Relaxed structures: Sr2GeS4

In Sr2GeS4, one Sr atom in 8 (site 2 of 2) was replaced by Ca, Lu or Pb. All runs used one cell of 28 atoms, in which the atoms and the lattice relaxed.

Sr2GeS4 (P21/m), relaxed in PBEsol (our DFT code):
{"group": "P2_1/m", "cell": {"a": 6.66, "b": 6.608, "c": 8.155, "beta": 108.18}, "sites": [["Ge", "2e", 0.2265, 0.25, 0.8006], ["S", "2e", 0.4039, 0.25, 0.0792], ["S", "2e", 0.4188, 0.25, 0.6228], ["S", "4f", 0.0031, 0.5071, 0.7399], ["Sr", "2e", 0.223, 0.75, 0.0545], ["Sr", "2e", 0.2636, 0.75, 0.5663]]}

Ca substituting for Sr (site 2 of 2) in Sr2GeS4 (P21/m), 1 in 8, relaxed in PBEsol (our DFT code):
28
Lattice="4.1234 0 7.6988 -6.6386 6.6112 -0.0053 -6.6386 -6.6112 -0.0053" pbc="T T T"
Sr -5.303 -1.653 0.433
Sr -5.285 4.958 0.396
S -10.798 1.611 0.605
S -4.16 1.694 0.61
Ge -8.647 -1.653 1.486
Ge -2.043 -1.653 1.592
S -7.301 -3.337 2.011
S -7.301 0.032 2.011
S -0.692 0.039 2.032
S -7.33 3.266 2.027
S -3.725 4.958 2.887
S -3.791 -1.653 2.967
Sr -9.488 1.655 3.33
Sr -2.849 1.651 3.335
Ca -6.45 -1.653 4.263
Sr 0.337 -1.653 4.385
S -5.395 -5.127 4.785
S -5.395 1.821 4.785
S -8.397 -0.064 5.626
S -1.758 3.369 5.631
S -1.871 -3.27 5.719
S -1.871 -0.036 5.719
Ge -0.488 1.633 6.147
Ge -7.126 1.673 6.142
S -4.983 -1.653 7.023
S 1.644 -1.653 7.125
Sr -3.844 -4.996 7.282
Sr -3.844 1.69 7.282

Ca substituting for Sr (site 2 of 2) in Sr2GeS4 (P21/m), 1 in 8, relaxed in r2SCAN (VASP):
28
Lattice="4.1763 0 7.8022 -6.7136 6.7236 -0.0108 -6.7136 -6.7236 -0.0108" pbc="T T T"
Sr -5.372 -1.681 0.421
Sr -5.354 5.043 0.385
S -10.924 1.646 0.571
S -4.21 1.716 0.582
Ge -8.749 -1.681 1.503
Ge -2.07 -1.681 1.609
S -7.412 -3.368 2.027
S -7.412 0.006 2.027
S -7.443 3.348 2.042
S -0.73 0.014 2.053
S -3.764 5.043 2.89
S -3.829 -1.681 2.966
Sr -9.605 1.683 3.361
Sr -2.892 1.679 3.372
Ca -6.514 -1.681 4.311
Sr 0.358 -1.681 4.447
S -5.454 -5.201 4.876
S -5.454 1.839 4.876
S -8.456 -0.039 5.698
S -1.742 3.4 5.709
S -1.854 -3.353 5.795
S -1.854 -0.008 5.795
Ge -7.195 1.7 6.216
Ge -0.481 1.662 6.227
S -5.028 -1.681 7.15
S 1.672 -1.681 7.25
Sr -3.871 -5.077 7.385
Sr -3.871 1.715 7.385

Lu substituting for Sr (site 2 of 2) in Sr2GeS4 (P21/m), 1 in 8, spin-polarized, relaxed in PBEsol (our DFT code):
28
Lattice="4.0783 0 7.6659 -6.6196 6.5375 0.0236 -6.6196 -6.5375 0.0236" pbc="T T T"
Sr -5.326 4.903 0.431
Sr -5.154 -1.634 0.513
S -10.749 1.628 0.65
S -4.129 1.641 0.626
Ge -2.142 -1.634 1.423
Ge -8.661 -1.634 1.597
S -0.721 0.047 1.959
S -7.341 3.222 1.982
S -7.269 -3.269 2.169
S -7.269 0 2.169
S -3.775 4.903 2.938
S -3.971 -1.634 3.278
Sr -2.871 1.557 3.342
Sr -9.491 1.712 3.366
Lu -6.379 -1.634 4.291
Sr 0.229 -1.634 4.268
S -5.414 -4.413 4.802
S -5.414 1.144 4.802
S -8.451 -0.104 5.639
S -1.831 3.372 5.616
S -1.793 -3.232 5.699
S -1.793 -0.036 5.699
Ge -7.113 1.575 6.15
Ge -0.493 1.694 6.126
S 1.712 -1.634 6.787
S -4.962 -1.634 7.085
Sr -3.842 -4.831 7.288
Sr -3.842 1.562 7.288

Pb substituting for Sr (site 2 of 2) in Sr2GeS4 (P21/m), 1 in 8, relaxed in PBEsol (our DFT code):
28
Lattice="4.1432 0 7.7497 -6.6752 6.5967 -0.0028 -6.6752 -6.5967 -0.0028" pbc="T T T"
Sr -5.284 4.948 0.399
Sr -5.322 -1.649 0.464
S -10.858 1.593 0.596
S -4.183 1.705 0.599
Ge -2.005 -1.649 1.534
Ge -8.711 -1.649 1.559
S -0.662 0.047 1.993
S -7.337 3.251 1.99
S -7.368 -3.345 2.068
S -7.368 0.047 2.068
S -3.722 -1.649 2.936
S -3.769 4.948 2.924
Sr -9.556 1.745 3.35
Sr -2.881 1.553 3.352
Pb -6.504 -1.649 4.341
Sr 0.325 -1.649 4.396
S -5.436 -5.141 4.829
S -5.436 1.843 4.829
S -8.481 -0.043 5.669
S -1.806 3.341 5.672
S -1.878 -3.252 5.774
S -1.878 -0.047 5.774
Ge -0.494 1.624 6.185
Ge -7.169 1.675 6.182
S -4.974 -1.649 7.142
S 1.641 -1.649 7.136
Sr -3.891 -4.946 7.329
Sr -3.891 1.648 7.329

Pb substituting for Sr (site 2 of 2) in Sr2GeS4 (P21/m), 1 in 8, relaxed in r2SCAN (VASP):
28
Lattice="4.1958 0 7.854 -6.7545 6.7084 -0.0058 -6.7545 -6.7084 -0.0058" pbc="T T T"
Sr -5.356 5.031 0.395
Sr -5.391 -1.677 0.456
S -10.991 1.632 0.566
S -4.236 1.722 0.572
Ge -8.821 -1.677 1.572
Ge -2.028 -1.677 1.554
S -0.695 0.022 2.015
S -7.449 3.332 2.009
S -7.488 -3.374 2.086
S -7.488 0.02 2.086
S -3.754 -1.677 2.933
S -3.806 5.031 2.928
Sr -2.928 1.573 3.389
Sr -9.682 1.781 3.383
Pb -6.618 -1.677 4.394
Sr 0.351 -1.677 4.462
S -5.501 -5.227 4.926
S -5.501 1.873 4.926
S -8.545 -0.016 5.748
S -1.791 3.37 5.753
S -1.867 -3.334 5.852
S -1.867 -0.021 5.852
Ge -0.488 1.647 6.267
Ge -7.243 1.707 6.261
S -5.03 -1.677 7.27
S 1.676 -1.677 7.264
Sr -3.924 -5.029 7.437
Sr -3.924 1.675 7.437
